Relaxed structures: W3VS7Se

In W3VS7Se, every V atom was replaced by Ti, Nb or Sn. Each began in the structure of W3VS7Se, and the atoms and the lattice relaxed within its symmetry.

W3VS7Se (P3m1), spin-polarized, relaxed in rev-vdW-DF2 (VASP):
{"group": "P3m1", "cell": {"a": 3.185, "c": 24.655}, "sites": [["S", "1a", 0, 0, 0.1959], ["S", "1a", 0, 0, 0.5576], ["S", "1a", 0, 0, 0.6851], ["S", "1c", "2/3", "1/3", 0.3166], ["S", "1c", "2/3", "1/3", 0.4363], ["S", "1c", "2/3", "1/3", 0.8083], ["S", "1c", "2/3", "1/3", 0.9358], ["Se", "1a", 0, 0, 0.0621], ["V", "1a", 0, 0, 0.3764], ["W", "1a", 0, 0, 0.8721], ["W", "1c", "2/3", "1/3", 0.1327], ["W", "1c", "2/3", "1/3", 0.6213]]}

W3TiS7Se (P3m1), relaxed in rev-vdW-DF2 (VASP):
{"group": "P3m1", "cell": {"a": 3.219, "c": 24.719}, "sites": [["S", "1a", 0, 0, 0.1934], ["S", "1a", 0, 0, 0.56], ["S", "1a", 0, 0, 0.6862], ["S", "1c", "2/3", "1/3", 0.3145], ["S", "1c", "2/3", "1/3", 0.4385], ["S", "1c", "2/3", "1/3", 0.8089], ["S", "1c", "2/3", "1/3", 0.9352], ["Se", "1a", 0, 0, 0.0609], ["Ti", "1a", 0, 0, 0.3764], ["W", "1a", 0, 0, 0.872], ["W", "1c", "2/3", "1/3", 0.1309], ["W", "1c", "2/3", "1/3", 0.6231]]}

W3NbS7Se (P3m1), relaxed in rev-vdW-DF2 (VASP):
{"group": "P3m1", "cell": {"a": 3.223, "c": 24.788}, "sites": [["Nb", "1a", 0, 0, 0.3765], ["S", "1a", 0, 0, 0.1922], ["S", "1a", 0, 0, 0.5611], ["S", "1a", 0, 0, 0.6868], ["S", "1c", "2/3", "1/3", 0.3119], ["S", "1c", "2/3", "1/3", 0.4412], ["S", "1c", "2/3", "1/3", 0.8091], ["S", "1c", "2/3", "1/3", 0.9349], ["Se", "1a", 0, 0, 0.0603], ["W", "1a", 0, 0, 0.872], ["W", "1c", "2/3", "1/3", 0.13], ["W", "1c", "2/3", "1/3", 0.624]]}

W3SnS7Se (P3m1), relaxed in rev-vdW-DF2 (VASP):
{"group": "P3m1", "cell": {"a": 3.29, "c": 24.729}, "sites": [["S", "1a", 0, 0, 0.1903], ["S", "1a", 0, 0, 0.5631], ["S", "1a", 0, 0, 0.6874], ["S", "1c", "2/3", "1/3", 0.3087], ["S", "1c", "2/3", "1/3", 0.4437], ["S", "1c", "2/3", "1/3", 0.8101], ["S", "1c", "2/3", "1/3", 0.9344], ["Se", "1a", 0, 0, 0.0599], ["Sn", "1a", 0, 0, 0.3762], ["W", "1a", 0, 0, 0.8722], ["W", "1c", "2/3", "1/3", 0.1287], ["W", "1c", "2/3", "1/3", 0.6253]]}

W3SnS7Se (P3m1), held on the lattice of W3VS7Se, relaxed in rev-vdW-DF2 (VASP):
{"group": "P3m1", "cell": {"a": 3.185, "c": 24.652}, "sites": [["S", "1a", 0, 0, 0.1904], ["S", "1a", 0, 0, 0.563], ["S", "1a", 0, 0, 0.6903], ["S", "1c", "2/3", "1/3", 0.3064], ["S", "1c", "2/3", "1/3", 0.4464], ["S", "1c", "2/3", "1/3", 0.8084], ["S", "1c", "2/3", "1/3", 0.9358], ["Se", "1a", 0, 0, 0.0567], ["Sn", "1a", 0, 0, 0.3764], ["W", "1a", 0, 0, 0.8721], ["W", "1c", "2/3", "1/3", 0.1272], ["W", "1c", "2/3", "1/3", 0.6267]]}
